Computed properties of MgBeO2 (Cm)

This crystal was derived from BeO (P63mc) by replacing 50% of the Be by Mg in an ordered pattern.

The geometry is from PBE (VASP, 520 eV cutoff) under symmetry constraints. Single-point runs followed with the hybrid HSE06@PBE (GPAW) and r2SCAN (VASP). Values from the machine-learned potential MACE-MPA-0 follow a separate relaxation.

Computing times, on virtual CPUs of a shared server
Method | k-points | One run
PBE (VASP) | 9×9×9 | not given
r2SCAN (VASP) | 9×9×9 | not given
HSE06@PBE (GPAW) | 5×5×5 | 8.3 min on 4 CPUs
MACE-MPA-0 | n/a | under 1 s on 1 CPU
One run is the wall time to compute the 8-atom cell from scratch, at fixed geometry with those k-points, plus any analysis of its bands, orbitals and charges, which differs between methods.

The crystal is monoclinic (Cm). Its primitive cell in POSCAR format:
MgBeO2
1.0
-1.5053 2.6072 0
-4.5772 -2.6426 0.0111
3.0323 0.0126 4.7451
Be Mg O
2 2 4
Direct
0.4958 0.8459 0.9916
0.7571 0.4219 0.5141
0.0019 0.3217 0.0038
0.2347 0.9045 0.4694
0.6775 0.0523 0.355
0.207 0.5084 0.414
0.4366 0.0707 0.8732
0.9445 0.6296 0.8889

Mg has 4 O at 1.90 to 2.00 Å; Be has 4 O at 1.60 to 1.81 Å.

Property | Method and value
Band gap (eV) | PBE gives 4.32, HSE06@PBE gives 6.01, r2SCAN gives 5.03
Formation energy (eV/atom) | PBE gives −2.563, MACE-MPA-0 gives −2.676
Volume per atom (Å³) | PBE gives 9.45, MACE-MPA-0 gives 9.51
Mean static permittivity | PBE gives 10.2
Bulk modulus (GPa) | PBE gives 146, MACE-MPA-0 gives 145
Harmonic-mean electron mass (m_e) | PBE gives 0.418, r2SCAN gives 0.432
Harmonic-mean hole mass (m_e) | PBE gives 1.17, r2SCAN gives 1.21
Long-wavelength refractive index | PBE gives 1.76

In PBE the gap is direct in this ordered cell; the valence edge is mainly O p.

At 0 K, PBE finds no imaginary vibration at the zone centre. Its PBE energy of mixing from BeO and MgO in the P63mc structure is +148 meV/atom.